Relaxed structures: Co3Cu

One point defect at a time was put into Co3Cu: Co vacancy (next to 8 Co and 4 Cu); Co vacancy (next to 12 Co); Cu vacancy. The perfect cell has 32 atoms. Its lattice was held, and the atoms relaxed.

A neutral Co vacancy (next to 8 Co and 4 Cu) in Co3Cu (P4/mmm), 32-atom cell, spin-polarized, relaxed in PBEsol:
{"group": "I4mm", "cell": {"a": 6.974, "c": 14.035}, "sites": [["Co", "2a", 0, 0, 0.1305], ["Co", "2a", 0, 0, 0.6285], ["Co", "2a", 0, 0, 0.8705], ["Co", "4b", 0, 0.5, 0.1311], ["Co", "4b", 0, 0.5, 0.3708], ["Co", "8c", 0.2477, 0.2477, 0.3704], ["Co", "8c", 0.2497, 0.2497, 0.6289], ["Co", "8d", 0, 0.2492, 0.2508], ["Co", "8d", 0, 0.2495, 0.7502], ["Cu", "8d", 0, 0.248, 0.4986], ["Cu", "8d", 0, 0.2506, 0]]}

A neutral Co vacancy (next to 8 Co and 4 Cu) in Co3Cu (P4/mmm), 32-atom cell, spin-polarized, relaxed in r2SCAN:
{"group": "I4mm", "cell": {"a": 7.035, "c": 14.236}, "sites": [["Co", "2a", 0, 0, 0.1305], ["Co", "2a", 0, 0, 0.6292], ["Co", "2a", 0, 0, 0.8708], ["Co", "4b", 0, 0.5, 0.1303], ["Co", "4b", 0, 0.5, 0.3705], ["Co", "8c", 0.2476, 0.2476, 0.3708], ["Co", "8c", 0.2495, 0.2495, 0.6288], ["Co", "8d", 0, 0.2489, 0.2507], ["Co", "8d", 0, 0.2504, 0.7505], ["Cu", "8d", 0, 0.2477, 0.4986], ["Cu", "8d", 0, 0.251, 0]]}

A neutral Co vacancy (next to 12 Co) in Co3Cu (P4/mmm), 32-atom cell, spin-polarized, relaxed in PBEsol:
{"group": "I4/mmm", "cell": {"a": 6.974, "c": 14.035}, "sites": [["Co", "2b", 0, 0, 0.5], ["Co", "4c", 0, 0.5, 0], ["Co", "8h", 0.2487, 0.2487, 0], ["Co", "16n", 0, 0.2435, 0.1186], ["Co", "16n", 0, 0.2511, 0.3797], ["Cu", "4d", 0, 0.5, 0.25], ["Cu", "4e", 0, 0, 0.2505], ["Cu", "8f", 0.25, 0.25, 0.25]]}

A neutral Co vacancy (next to 12 Co) in Co3Cu (P4/mmm), 32-atom cell, spin-polarized, relaxed in r2SCAN:
{"group": "I4/mmm", "cell": {"a": 7.035, "c": 14.236}, "sites": [["Co", "2b", 0, 0, 0.5], ["Co", "4c", 0, 0.5, 0], ["Co", "8h", 0.2448, 0.2448, 0], ["Co", "16n", 0, 0.2446, 0.12], ["Co", "16n", 0, 0.2519, 0.3804], ["Cu", "4d", 0, 0.5, 0.25], ["Cu", "4e", 0, 0, 0.2525], ["Cu", "8f", 0.25, 0.25, 0.25]]}

A neutral Cu vacancy in Co3Cu (P4/mmm), 32-atom cell, spin-polarized, relaxed in PBEsol:
{"group": "I4/mmm", "cell": {"a": 6.974, "c": 14.035}, "sites": [["Co", "4d", 0, 0.5, 0.25], ["Co", "4e", 0, 0, 0.2507], ["Co", "8f", 0.25, 0.25, 0.25], ["Co", "16n", 0, 0.2471, 0.1286], ["Co", "16n", 0, 0.2506, 0.3717], ["Cu", "2b", 0, 0, 0.5], ["Cu", "4c", 0, 0.5, 0], ["Cu", "8h", 0.2441, 0.2441, 0]]}

A neutral Cu vacancy in Co3Cu (P4/mmm), 32-atom cell, spin-polarized, relaxed in r2SCAN:
{"group": "I4/mmm", "cell": {"a": 7.035, "c": 14.236}, "sites": [["Co", "4d", 0, 0.5, 0.25], ["Co", "4e", 0, 0, 0.2505], ["Co", "8f", 0.25, 0.25, 0.25], ["Co", "16n", 0, 0.2468, 0.1286], ["Co", "16n", 0, 0.25, 0.3718], ["Cu", "2b", 0, 0, 0.5], ["Cu", "4c", 0, 0.5, 0], ["Cu", "8h", 0.2454, 0.2454, 0]]}
